Relaxed structures: GeSi2N4

One point defect at a time was put into GeSi2N4: N vacancy (site 3 of 8); N vacancy (site 7 of 8); Ge vacancy (site 2 of 2). The perfect cell has 28 atoms. Its lattice was held, and the atoms relaxed.

A neutral N vacancy (site 3 of 8) in GeSi2N4 (Pm), 28-atom cell, spin-polarized, relaxed in PBE (GPAW):
27
Lattice="0 -5.9914 0 7.8697 0 -0.0169 3.9203 2.9957 6.7572" pbc="T T T"
N 5.266 -2.996 0.258
N 5.284 0 0.271
Si 5.292 -4.488 1.175
Si 5.292 -1.503 1.175
Si 2.326 -4.486 1.564
Si 2.326 -1.505 1.564
N 1.518 -2.996 2.05
N 1.525 0 2.037
N 6.76 -4.486 2.097
N 6.76 -1.506 2.097
N 3.944 -4.498 2.28
N 3.944 -1.493 2.28
Ge 7.636 0 2.649
Ge 7.637 -2.996 2.71
Si 4.262 -1.5 4.03
Si 4.262 1.5 4.03
N 5.042 -2.996 4.501
N 7.725 0 4.496
N 7.828 -2.996 4.551
N 10.517 -1.472 4.749
N 10.517 1.472 4.749
Ge 9.572 -2.996 5.2
Ge 9.481 0 5.177
Si 6.26 0 5.496
Si 6.414 -2.996 5.596
N 6.329 -1.479 6.544
N 6.329 1.479 6.544

A neutral N vacancy (site 7 of 8) in GeSi2N4 (Pm), 28-atom cell, spin-polarized, relaxed in PBE (GPAW):
27
Lattice="0 -5.9914 0 7.8697 0 -0.0169 3.9203 2.9957 6.7572" pbc="T T T"
N 5.35 -3.012 0.27
N 5.35 0.016 0.27
Si 5.263 -4.494 1.161
Si 5.317 -1.498 1.205
Si 2.317 -4.494 1.573
Si 2.285 -1.498 1.57
N 1.5 -3.011 2.035
N 1.5 0.015 2.035
N 6.758 -1.498 2.134
N 3.964 -4.494 2.295
N 3.92 -1.498 2.252
Ge 7.534 -3.105 2.639
Ge 7.534 0.11 2.639
Si 4.209 -1.498 3.984
Si 4.204 1.498 4.036
N 5.022 -2.995 4.508
N 7.794 -2.994 4.523
N 5.022 -0.001 4.508
N 7.794 -0.002 4.523
N 10.502 -1.498 4.719
N 10.493 1.498 4.737
Ge 9.524 -2.99 5.154
Ge 9.524 -0.006 5.154
Si 6.424 -2.996 5.597
Si 6.424 0 5.597
N 6.404 -1.498 6.563
N 6.374 1.498 6.559

A neutral Ge vacancy (site 2 of 2) in GeSi2N4 (Pm), 28-atom cell, spin-polarized, relaxed in PBE (GPAW):
27
Lattice="0 -5.9914 0 7.8697 0 -0.0169 3.9203 2.9957 6.7572" pbc="T T T"
N 5.21 -2.996 0.312
N 5.284 0 0.284
Si 5.316 -4.485 1.167
Si 5.316 -1.506 1.167
Si 2.338 -4.498 1.564
Si 2.338 -1.493 1.564
N 1.528 -2.996 2.014
N 1.524 0 1.994
N 6.791 -4.499 2.092
N 6.791 -1.492 2.092
N 3.944 -4.514 2.262
N 3.944 -1.477 2.262
Ge 7.649 -2.996 2.668
Ge 7.681 0 2.689
Si 4.168 -1.503 4.004
Si 4.168 1.503 4.004
N 5.034 -2.996 4.484
N 7.795 -2.996 4.522
N 4.972 0 4.542
N 7.748 0 4.538
N 10.476 -1.528 4.701
N 10.476 1.528 4.701
Ge 9.523 -2.996 5.223
Si 6.4 -2.996 5.59
Si 6.379 0 5.62
N 6.366 -1.504 6.553
N 6.366 1.504 6.553
